Ag3TaTe4 (P-43m)

The starting structure is a calculated one from the Alexandria database (agm006057251).

r2SCAN: meta-GGA DFT (our DFT code), gave the structure
HSE06: hybrid DFT (VASP), at the r2SCAN geometry
PBEsol: plane-wave DFT (our DFT code), relaxed for itself

Computing times, on virtual CPUs of a shared AMD EPYC server
Method | k-points | One run
r2SCAN (our DFT code) | 4×4×4 | 32 s on 1 CPU
r2SCAN (VASP) | 4×4×4 | not given
PBEsol (our DFT code) | 4×4×4 | 23 s on 1 CPU
mTASK (VASP) | 4×4×4 | not given
CAM-B3LYP (our DFT code) | 2×2×2 | 36 s on 1 CPU
HSE06 (VASP) | 2×2×2 | not given
One run is the wall time to compute the 8-atom cell from scratch, at fixed geometry with those k-points, plus any analysis of its bands, orbitals and charges, which differs between methods.

Spin-orbit coupling is left out of the properties listed below, though the crystal holds Te. For the thermal conductivity, force constants were fitted to randomly displaced supercells, with k-meshes of their own, for the phonons' Boltzmann equation with three-phonon, four-phonon and isotope scattering. The crystal is perfect, ordered and at its 0 K volume, and conduction and scattering by electrons are left out. With r2SCAN or PBEsol, half of about 90 measured crystals came within a fifth and nine in ten within a factor of 2, not counting the softest and most anharmonic, for which no value is given. A learned potential lacks long-range dipole forces, and is typically 10 to 25% from DFT.

Property | Method and value
Band gap (eV) | r2SCAN gives 1.47, HSE06 gives 1.96, PBEsol gives 1.25
Formation energy (eV/atom) | r2SCAN gives −0.274, PBEsol gives −0.165
Volume per atom (Å³) | r2SCAN gives 33.50, PBEsol gives 31.43
Mean lattice thermal conductivity at 300 K (W/(m K)) | r2SCAN gives 2.48, PBEsol gives 2.80

In r2SCAN the gap is indirect; the valence edge is mainly Te p; the conduction edge is mainly Ta d. CAM-B3LYP typically makes a semiconductor's gap 2.5 eV too wide. The hybrid CAM-B3LYP in our DFT code disagrees on the band gap, giving 4.46 eV. mBJ in the program VASP has no result, as it failed a test of convergence.

At 0 K, r2SCAN finds no imaginary vibration at the zone centre.

The crystal is cubic, P-43m (No. 215), with a = 6.447 Å. Its sites are Ag 3c (0, 1/2, 1/2); Te 4e (0.259, 0.259, 0.259); Ta 1b (1/2, 1/2, 1/2).